Relaxed structures: Mg3CdZn2O6

A uniaxial stress strained Mg3CdZn2O6 along [010]. Positive strain is tensile. Indices refer to the conventional cell of the ordered crystal (Cm). The atoms and the rest of the lattice relaxed, so that the only stress is the imposed one.

Mg3CdZn2O6 (Cm), relaxed in PBEsol (VASP):
{"group": "Cm", "cell": {"a": 17.317, "b": 3.307, "c": 5.248, "beta": 90.32}, "sites": [["Cd", "2a", 0.0526, 0.5, 0.5067], ["Mg", "2a", 0.2268, 0, 0.5007], ["Mg", "2a", 0.2772, 0.5, 0.9972], ["Mg", "2a", 0.3856, 0.5, 0.5028], ["O", "2a", 0.0545, 0.5, 0.0833], ["O", "2a", 0.1229, 0, 0.6317], ["O", "2a", 0.2249, 0, 0.1209], ["O", "2a", 0.2784, 0.5, 0.6182], ["O", "2a", 0.3873, 0.5, 0.1228], ["O", "2a", 0.4332, 0, 0.6256], ["Zn", "2a", 0.1152, 0, 0.0046], ["Zn", "2a", 0.4414, 0, 0.0035]]}

Mg3CdZn2O6 (Cm), -3% uniaxial strain along [010], relaxed in PBEsol (VASP):
{"group": "Cm", "cell": {"a": 17.518, "b": 3.208, "c": 5.297, "beta": 90.33}, "sites": [["Cd", "2a", 0.0517, 0.5, 0.5038], ["Mg", "2a", 0.226, 0, 0.4982], ["Mg", "2a", 0.2778, 0.5, 0.9948], ["Mg", "2a", 0.3849, 0.5, 0.5009], ["O", "2a", 0.0533, 0.5, 0.0857], ["O", "2a", 0.1242, 0, 0.6339], ["O", "2a", 0.2238, 0, 0.1229], ["O", "2a", 0.2796, 0.5, 0.6202], ["O", "2a", 0.3858, 0.5, 0.1252], ["O", "2a", 0.4348, 0, 0.6284], ["Zn", "2a", 0.116, 0, 0.0023], ["Zn", "2a", 0.4422, 0, 0.0017]]}

Mg3CdZn2O6 (Cm), -1.5% uniaxial strain along [010], relaxed in PBEsol (VASP):
{"group": "Cm", "cell": {"a": 17.42, "b": 3.258, "c": 5.273, "beta": 90.33}, "sites": [["Cd", "2a", 0.4478, 0, 0.4948], ["Mg", "2a", 0.1147, 0, 0.4982], ["Mg", "2a", 0.2225, 0, 0.004], ["Mg", "2a", 0.2736, 0.5, 0.5006], ["O", "2a", 0.066, 0.5, 0.3729], ["O", "2a", 0.1135, 0, 0.876], ["O", "2a", 0.221, 0, 0.3808], ["O", "2a", 0.2757, 0.5, 0.8781], ["O", "2a", 0.3764, 0.5, 0.3672], ["O", "2a", 0.4462, 0, 0.9155], ["Zn", "2a", 0.0582, 0.5, 0.9974], ["Zn", "2a", 0.3844, 0.5, 0.9966]]}

Mg3CdZn2O6 (Cm), +1.5% uniaxial strain along [010], relaxed in PBEsol (VASP):
{"group": "Cm", "cell": {"a": 17.215, "b": 3.357, "c": 5.22, "beta": 90.31}, "sites": [["Cd", "2a", 0.4469, 0, 0.4916], ["Mg", "2a", 0.114, 0, 0.4961], ["Mg", "2a", 0.2231, 0, 0.0015], ["Mg", "2a", 0.2727, 0.5, 0.4979], ["O", "2a", 0.0676, 0.5, 0.3759], ["O", "2a", 0.112, 0, 0.8785], ["O", "2a", 0.2223, 0, 0.3828], ["O", "2a", 0.2744, 0.5, 0.8801], ["O", "2a", 0.3778, 0.5, 0.3696], ["O", "2a", 0.4449, 0, 0.9181], ["Zn", "2a", 0.059, 0.5, 0.9956], ["Zn", "2a", 0.3852, 0.5, 0.9942]]}

Mg3CdZn2O6 (Cm), +3% uniaxial strain along [010], relaxed in PBEsol (VASP):
{"group": "Cm", "cell": {"a": 17.107, "b": 3.406, "c": 5.191, "beta": 90.3}, "sites": [["Cd", "2a", 0.0536, 0.5, 0.5101], ["Mg", "2a", 0.2277, 0, 0.5036], ["Mg", "2a", 0.2766, 0.5, 0], ["Mg", "2a", 0.3864, 0.5, 0.505], ["O", "2a", 0.0558, 0.5, 0.0805], ["O", "2a", 0.1215, 0, 0.6289], ["O", "2a", 0.2263, 0, 0.1189], ["O", "2a", 0.277, 0.5, 0.6162], ["O", "2a", 0.3888, 0.5, 0.1203], ["O", "2a", 0.4314, 0, 0.6225], ["Zn", "2a", 0.1144, 0, 0.0069], ["Zn", "2a", 0.4406, 0, 0.0054]]}

Mg3CdZn2O6 (Cm), +3% uniaxial strain along [010], other dimensions held, relaxed in PBEsol (VASP):
{"group": "Cm", "cell": {"a": 17.317, "b": 3.406, "c": 5.248, "beta": 90.32}, "sites": [["Cd", "2a", 0.0535, 0.5, 0.5095], ["Mg", "2a", 0.2272, 0, 0.5028], ["Mg", "2a", 0.2767, 0.5, 0.9992], ["Mg", "2a", 0.3862, 0.5, 0.5046], ["O", "2a", 0.0554, 0.5, 0.0823], ["O", "2a", 0.1217, 0, 0.6299], ["O", "2a", 0.2256, 0, 0.1193], ["O", "2a", 0.2775, 0.5, 0.6167], ["O", "2a", 0.3884, 0.5, 0.1208], ["O", "2a", 0.4323, 0, 0.6234], ["Zn", "2a", 0.1145, 0, 0.0053], ["Zn", "2a", 0.441, 0, 0.0042]]}
